Relaxed structures: Cu2CdGeSe4

In Cu2CdGeSe4, one Cu atom in 8 was replaced by Ga, In or Sn. All runs used one cell of 32 atoms, in which the atoms and the lattice relaxed.

Ga substituting for Cu in Cu2CdGeSe4 (I-42m), 1 in 8, relaxed in r2SCAN (VASP):
{"group": "I-4", "cell": {"a": 8.219, "c": 22.596}, "sites": [["Cd", "8g", 0.2408, 0.7492, 0.6287], ["Cu", "2b", 0, 0, 0.5], ["Cu", "2c", 0, 0.5, 0.25], ["Cu", "2d", 0, 0.5, 0.75], ["Cu", "4e", 0, 0, 0.2524], ["Cu", "4f", 0, 0.5, 0.5047], ["Ga", "2a", 0, 0, 0], ["Ge", "8g", 0.2436, 0.2531, 0.6263], ["Se", "8g", 0.0079, 0.254, 0.0579], ["Se", "8g", 0.0128, 0.2476, 0.5571], ["Se", "8g", 0.0157, 0.7513, 0.8052], ["Se", "8g", 0.0178, 0.7478, 0.3068]]}

Ga substituting for Cu in Cu2CdGeSe4 (I-42m), 1 in 8, relaxed in PBEsol (GPAW):
{"group": "I-4", "cell": {"a": 8.165, "c": 22.454}, "sites": [["Cd", "8g", 0.2409, 0.7484, 0.6283], ["Cu", "2b", 0, 0, 0.5], ["Cu", "2c", 0, 0.5, 0.25], ["Cu", "2d", 0, 0.5, 0.75], ["Cu", "4e", 0, 0, 0.2525], ["Cu", "4f", 0, 0.5, 0.5044], ["Ga", "2a", 0, 0, 0], ["Ge", "8g", 0.2432, 0.253, 0.6267], ["Se", "8g", 0.0077, 0.257, 0.0585], ["Se", "8g", 0.0113, 0.2475, 0.5566], ["Se", "8g", 0.013, 0.7516, 0.8046], ["Se", "8g", 0.0146, 0.7478, 0.3063]]}

In substituting for Cu in Cu2CdGeSe4 (I-42m), 1 in 8, relaxed in r2SCAN (VASP):
{"group": "I-4", "cell": {"a": 8.263, "c": 22.656}, "sites": [["Cd", "8g", 0.2372, 0.7513, 0.6301], ["Cu", "2b", 0, 0, 0.5], ["Cu", "2c", 0, 0.5, 0.25], ["Cu", "2d", 0, 0.5, 0.75], ["Cu", "4e", 0, 0, 0.2502], ["Cu", "4f", 0, 0.5, 0.5056], ["Ge", "8g", 0.2418, 0.2504, 0.6274], ["In", "2a", 0, 0, 0], ["Se", "8g", 0.0081, 0.2679, 0.0622], ["Se", "8g", 0.0128, 0.2472, 0.5573], ["Se", "8g", 0.016, 0.7501, 0.8056], ["Se", "8g", 0.0182, 0.7501, 0.305]]}

In substituting for Cu in Cu2CdGeSe4 (I-42m), 1 in 8, relaxed in PBEsol (GPAW):
{"group": "I-4", "cell": {"a": 8.204, "c": 22.508}, "sites": [["Cd", "8g", 0.2378, 0.7506, 0.6296], ["Cu", "2b", 0, 0, 0.5], ["Cu", "2c", 0, 0.5, 0.25], ["Cu", "2d", 0, 0.5, 0.75], ["Cu", "4e", 0, 0, 0.2505], ["Cu", "4f", 0, 0.5, 0.5055], ["Ge", "8g", 0.2413, 0.2507, 0.6277], ["In", "2a", 0, 0, 0], ["Se", "8g", 0.0076, 0.2695, 0.0623], ["Se", "8g", 0.0111, 0.247, 0.5567], ["Se", "8g", 0.013, 0.7504, 0.805], ["Se", "8g", 0.0149, 0.7498, 0.3047]]}

Sn substituting for Cu in Cu2CdGeSe4 (I-42m), 1 in 8, relaxed in r2SCAN (VASP):
{"group": "I-4", "cell": {"a": 8.27, "c": 22.748}, "sites": [["Cd", "8g", 0.2393, 0.7528, 0.6299], ["Cu", "2b", 0, 0, 0.5], ["Cu", "2c", 0, 0.5, 0.25], ["Cu", "2d", 0, 0.5, 0.75], ["Cu", "4e", 0, 0, 0.2449], ["Cu", "4f", 0, 0.5, 0.5056], ["Ge", "8g", 0.2405, 0.2421, 0.6293], ["Se", "8g", 0.016, 0.7557, 0.3021], ["Se", "8g", 0.0161, 0.2468, 0.5579], ["Se", "8g", 0.0174, 0.285, 0.0691], ["Se", "8g", 0.0197, 0.747, 0.8074], ["Sn", "2a", 0, 0, 0]]}

Sn substituting for Cu in Cu2CdGeSe4 (I-42m), 1 in 8, relaxed in PBEsol (GPAW):
{"group": "I-4", "cell": {"a": 8.206, "c": 22.627}, "sites": [["Cd", "8g", 0.2399, 0.7525, 0.6296], ["Cu", "2b", 0, 0, 0.5], ["Cu", "2c", 0, 0.5, 0.25], ["Cu", "2d", 0, 0.5, 0.75], ["Cu", "4e", 0, 0, 0.2451], ["Cu", "4f", 0, 0.5, 0.506], ["Ge", "8g", 0.2403, 0.2424, 0.6293], ["Se", "8g", 0.0134, 0.7553, 0.3017], ["Se", "8g", 0.0137, 0.2463, 0.5574], ["Se", "8g", 0.0153, 0.2863, 0.0685], ["Se", "8g", 0.017, 0.747, 0.8068], ["Sn", "2a", 0, 0, 0]]}
